Relaxed structures: ScInAlN3

In ScInAlN3, every Sc atom was replaced by Ga or Y. Each began in the structure of ScInAlN3, and the atoms and the lattice relaxed within its symmetry.

YInAlN3 (P3m1), held on the lattice of ScInAlN3, relaxed in PBE (Quantum ESPRESSO):
{"group": "P3m1", "cell": {"a": 3.148, "c": 7.679}, "sites": [["Al", "1a", 0, 0, 0.9967], ["In", "1b", "1/3", "2/3", 0.6772], ["N", "1a", 0, 0, 0.505], ["N", "1b", "1/3", "2/3", 0.1388], ["N", "1c", "2/3", "1/3", 0.86], ["Y", "1c", "2/3", "1/3", 0.3222]]}
